Relaxed structures: ScZnInO4

The amount of Li in ScZnInO4 was varied, by putting it in place of one Zn atom in cells of 49 and 28 atoms. In each cell the atoms and the lattice relaxed.

Li substituting for Zn in ScZnInO4 (R3m), 14.3% Li, spin-polarized, relaxed in PBEsol (Quantum ESPRESSO):
{"group": "R3", "cell": {"a": 8.976, "c": 26.328}, "sites": [["In", "3a", 0, 0, 0.0016], ["In", "9b", 0.0492, 0.8104, 0.6676], ["In", "9b", 0.1449, 0.4309, 0.9991], ["Li", "3a", 0, 0, 0.2216], ["O", "3a", 0, 0, 0.1241], ["O", "3a", 0, 0, 0.2954], ["O", "3a", 0, 0, 0.7074], ["O", "3a", 0, 0, 0.8678], ["O", "9b", 0.0449, 0.8076, 0.5345], ["O", "9b", 0.0457, 0.8095, 0.9624], ["O", "9b", 0.0467, 0.8091, 0.7871], ["O", "9b", 0.048, 0.8084, 0.3737], ["O", "9b", 0.1305, 0.4129, 0.8671], ["O", "9b", 0.1409, 0.4288, 0.7078], ["O", "9b", 0.1441, 0.43, 0.2957], ["O", "9b", 0.1444, 0.4298, 0.1207], ["Sc", "3a", 0, 0, 0.7863], ["Sc", "9b", 0.048, 0.8099, 0.4522], ["Sc", "9b", 0.1424, 0.4284, 0.7882], ["Zn", "9b", 0.0482, 0.8101, 0.888], ["Zn", "9b", 0.1407, 0.4289, 0.2212]]}

Li substituting for Zn in ScZnInO4 (R3m), 25% Li, relaxed in PBEsol (Quantum ESPRESSO):
{"group": "R3m", "cell": {"a": 6.789, "c": 26.259}, "sites": [["In", "3a", 0, 0, 0.9988], ["In", "9b", 0.1687, 0.3374, 0.3337], ["Li", "3a", 0, 0, 0.7784], ["O", "3a", 0, 0, 0.1323], ["O", "3a", 0, 0, 0.2943], ["O", "3a", 0, 0, 0.7041], ["O", "3a", 0, 0, 0.876], ["O", "9b", 0.0018, 0.5009, 0.8799], ["O", "9b", 0.0021, 0.5011, 0.7044], ["O", "9b", 0.0151, 0.5075, 0.1324], ["O", "9b", 0.168, 0.336, 0.6254], ["Sc", "3a", 0, 0, 0.2158], ["Sc", "9b", 0.1667, 0.3334, 0.5453], ["Zn", "9b", 0.168, 0.336, 0.1123]]}
